Relaxed structures: GaN

One point defect at a time was put into GaN: N vacancy; Ga vacancy; N interstitial. The perfect cell has 32 atoms. Its lattice was held, and the atoms relaxed.

A neutral N vacancy in GaN (F-43m), 32-atom cell, relaxed in PBEsol (Quantum ESPRESSO):
{"group": "I-43m", "cell": {"a": 8.997}, "sites": [["Ga", "8c", 0.122, 0.122, 0.878], ["Ga", "24g", 0.1251, 0.3748, 0.6252], ["N", "6b", 0, 0, 0.5], ["N", "24g", 0.0002, 0.2489, 0.2489]]}

A neutral Ga vacancy in GaN (F-43m), 32-atom cell, spin-polarized, relaxed in PBEsol (Quantum ESPRESSO):
{"group": "I-43m", "cell": {"a": 8.997}, "sites": [["Ga", "6b", 0, 0, 0.5], ["Ga", "24g", 0.0026, 0.2496, 0.7504], ["N", "8c", 0.1366, 0.1366, 0.1366], ["N", "24g", 0.1242, 0.375, 0.375]]}

A neutral N interstitial in GaN (F-43m), 32-atom cell, spin-polarized, relaxed in PBEsol (Quantum ESPRESSO):
{"group": "I-42m", "cell": {"a": 8.997, "c": 8.997}, "sites": [["Ga", "8i", 0.126, 0.126, 0.622], ["Ga", "8i", 0.1361, 0.1361, 0.1501], ["Ga", "16j", 0.1189, 0.3717, 0.8782], ["N", "2b", 0, 0, 0.5], ["N", "4c", 0, 0.5, 0], ["N", "4e", 0, 0, 0.0744], ["N", "8i", 0.2456, 0.2456, 0.0014], ["N", "16j", 0.0001, 0.2572, 0.7389]]}
